Relaxed structures: MnNiP

One point defect at a time was put into MnNiP: Mn vacancy; P-on-Mn antisite; Mn-on-Ni antisite. The perfect cell has 27 atoms. Its lattice was held, and the atoms relaxed.

A neutral Mn vacancy in MnNiP (P-62m), 27-atom cell, spin-polarized, relaxed in PBE:
26
Lattice="5.8584 0 3.4591 -2.9292 5.0735 3.4591 -2.9292 -5.0735 3.4591" pbc="T T T"
Ni -0.763 -1.295 1.72
Ni 1.532 0 1.713
Ni -0.763 1.295 1.72
Mn -2.335 0 3.446
P 0.048 0 3.446
Mn -1.778 -3.039 3.457
Mn 1.209 -2.034 3.462
P 5.826 0 3.465
Mn 1.209 2.034 3.462
Mn -1.778 3.039 3.457
Ni 2.16 -3.79 5.214
P -0.001 -3.37 5.2
P -2.926 -1.701 5.198
P 2.921 -1.703 5.169
Ni -0.756 -1.291 5.174
Ni -4.34 0 5.188
Ni 1.523 0 5.209
Ni -0.756 1.291 5.174
P -2.926 1.701 5.198
P 2.921 1.703 5.169
P -0.001 3.37 5.2
Ni 2.16 3.79 5.214
Mn 1.158 -2.037 6.916
Mn -2.343 0 6.925
P -0.02 0 6.928
Mn 1.158 2.037 6.916

A neutral P-on-Mn antisite in MnNiP (P-62m), 27-atom cell, spin-polarized, relaxed in PBE:
27
Lattice="5.8584 0 3.4591 -2.9292 5.0735 3.4591 -2.9292 -5.0735 3.4591" pbc="T T T"
Ni -0.783 -1.27 1.636
Ni -0.783 1.27 1.636
Ni 1.564 0 1.805
Mn -1.702 -3.012 3.409
Mn -2.322 0 3.43
Mn -1.702 3.012 3.409
Mn 1.153 -2.052 3.476
P 0.022 0 3.451
P 3.923 0 3.487
Mn 1.153 2.052 3.476
P -0.052 -3.312 5.141
P -2.936 -1.726 5.138
P -2.936 1.726 5.138
P -0.052 3.312 5.141
Ni -0.798 -1.264 5.183
Ni -0.798 1.264 5.183
Ni 2.108 -3.82 5.289
P 2.847 -1.735 5.287
Ni 1.477 0 5.254
P 2.847 1.735 5.287
Ni 2.108 3.82 5.289
Mn 1.029 -2.064 6.944
P -5.485 0 6.904
Mn -2.39 0 6.91
P -0.082 0 6.942
Mn 1.029 2.064 6.944
Ni 1.559 0 8.529

A neutral Mn-on-Ni antisite in MnNiP (P-62m), 27-atom cell, spin-polarized, relaxed in PBE:
27
Lattice="5.8584 0 3.4591 -2.9292 5.0735 3.4591 -2.9292 -5.0735 3.4591" pbc="T T T"
P 0.02 0 0.02
Ni -0.768 -1.33 1.722
Mn 1.484 0 1.74
Ni -0.768 1.33 1.722
P -0.004 0 3.44
Mn 3.513 0 3.442
Mn -1.754 -3.035 3.469
Mn 1.175 -2.049 3.453
Mn -2.347 0 3.461
Mn 1.175 2.049 3.453
Mn -1.754 3.035 3.469
Ni 2.18 -3.77 5.206
P -0.006 -3.393 5.188
P -2.925 -1.677 5.194
P 2.927 -1.692 5.188
Ni -0.744 -1.303 5.175
Ni -4.351 0 5.195
Ni 1.509 0 5.177
Ni -0.744 1.303 5.175
P -2.925 1.677 5.194
P 2.927 1.692 5.188
P -0.006 3.393 5.188
Ni 2.18 3.77 5.206
Mn 1.167 -2.014 6.915
Mn -2.333 0 6.926
P 0.004 0 6.918
Mn 1.167 2.014 6.915
